Relaxed structures: Al2PSb

Biaxial strain was applied to Al2PSb in the (0001) plane. Positive strain is tensile. Indices refer to the conventional cell of the ordered crystal (P3m1). The atoms and the rest of the lattice relaxed, so that the only stress is the imposed one.

Al2PSb (P3m1), relaxed in PBEsol (VASP):
{"group": "P3m1", "cell": {"a": 4.095, "c": 6.772}, "sites": [["Al", "1a", 0, 0, 0.5262], ["Al", "1c", "2/3", "1/3", 0.9765], ["P", "1a", 0, 0, 0.8776], ["Sb", "1c", "2/3", "1/3", 0.3697]]}

Al2PSb (P3m1), relaxed in PBE+D3(BJ) (GPAW):
{"group": "P3m1", "cell": {"a": 4.08, "c": 6.754}, "sites": [["Al", "1a", 0, 0, 0.5261], ["Al", "1c", "2/3", "1/3", 0.9768], ["P", "1a", 0, 0, 0.8776], ["Sb", "1c", "2/3", "1/3", 0.3694]]}

Al2PSb (P3m1), relaxed in r2SCAN+D3(BJ) (GPAW):
{"group": "P3m1", "cell": {"a": 4.081, "c": 6.756}, "sites": [["Al", "1a", 0, 0, 0.5254], ["Al", "1c", "2/3", "1/3", 0.9777], ["P", "1a", 0, 0, 0.8769], ["Sb", "1c", "2/3", "1/3", 0.37]]}

Al2PSb (P3m1), -1.5% biaxial strain in the (0001) plane, relaxed in PBEsol (VASP):
{"group": "P3m1", "cell": {"a": 4.034, "c": 6.824}, "sites": [["Al", "1a", 0, 0, 0.5282], ["Al", "1c", "2/3", "1/3", 0.978], ["P", "1a", 0, 0, 0.8763], ["Sb", "1c", "2/3", "1/3", 0.3675]]}

Al2PSb (P3m1), -1.5% biaxial strain in the (0001) plane, relaxed in PBE+D3(BJ) (GPAW):
{"group": "P3m1", "cell": {"a": 4.019, "c": 6.803}, "sites": [["Al", "1a", 0, 0, 0.5281], ["Al", "1c", "2/3", "1/3", 0.9784], ["P", "1a", 0, 0, 0.8764], ["Sb", "1c", "2/3", "1/3", 0.3672]]}

Al2PSb (P3m1), -1.5% biaxial strain in the (0001) plane, relaxed in r2SCAN+D3(BJ) (GPAW):
{"group": "P3m1", "cell": {"a": 4.02, "c": 6.802}, "sites": [["Al", "1a", 0, 0, 0.5273], ["Al", "1c", "2/3", "1/3", 0.9791], ["P", "1a", 0, 0, 0.8758], ["Sb", "1c", "2/3", "1/3", 0.3679]]}

Al2PSb (P3m1), -3% biaxial strain in the (0001) plane, relaxed in PBEsol (VASP):
{"group": "P3m1", "cell": {"a": 3.972, "c": 6.878}, "sites": [["Al", "1a", 0, 0, 0.5302], ["Al", "1c", "2/3", "1/3", 0.9797], ["P", "1a", 0, 0, 0.8749], ["Sb", "1c", "2/3", "1/3", 0.3652]]}

Al2PSb (P3m1), -3% biaxial strain in the (0001) plane, relaxed in PBE+D3(BJ) (GPAW):
{"group": "P3m1", "cell": {"a": 3.958, "c": 6.856}, "sites": [["Al", "1a", 0, 0, 0.5301], ["Al", "1c", "2/3", "1/3", 0.9801], ["P", "1a", 0, 0, 0.8749], ["Sb", "1c", "2/3", "1/3", 0.3649]]}

Al2PSb (P3m1), -4.5% biaxial strain in the (0001) plane, relaxed in PBEsol (VASP):
{"group": "P3m1", "cell": {"a": 3.911, "c": 6.94}, "sites": [["Al", "1a", 0, 0, 0.5325], ["Al", "1c", "2/3", "1/3", 0.9814], ["P", "1a", 0, 0, 0.8733], ["Sb", "1c", "2/3", "1/3", 0.3627]]}

Al2PSb (P3m1), -4.5% biaxial strain in the (0001) plane, relaxed in PBE+D3(BJ) (GPAW):
{"group": "P3m1", "cell": {"a": 3.897, "c": 6.911}, "sites": [["Al", "1a", 0, 0, 0.5321], ["Al", "1c", "2/3", "1/3", 0.9821], ["P", "1a", 0, 0, 0.8733], ["Sb", "1c", "2/3", "1/3", 0.3626]]}

Al2PSb (P3m1), -4.5% biaxial strain in the (0001) plane, other dimensions held, relaxed in PBEsol (VASP):
{"group": "P3m1", "cell": {"a": 3.911, "c": 6.772}, "sites": [["Al", "1a", 0, 0, 0.5313], ["Al", "1c", "2/3", "1/3", 0.9793], ["P", "1a", 0, 0, 0.8759], ["Sb", "1c", "2/3", "1/3", 0.3635]]}

Al2PSb (P3m1), -4.5% biaxial strain in the (0001) plane, other dimensions held, relaxed in PBE+D3(BJ) (GPAW):
{"group": "P3m1", "cell": {"a": 3.897, "c": 6.754}, "sites": [["Al", "1a", 0, 0, 0.5312], ["Al", "1c", "2/3", "1/3", 0.9798], ["P", "1a", 0, 0, 0.8758], ["Sb", "1c", "2/3", "1/3", 0.3632]]}
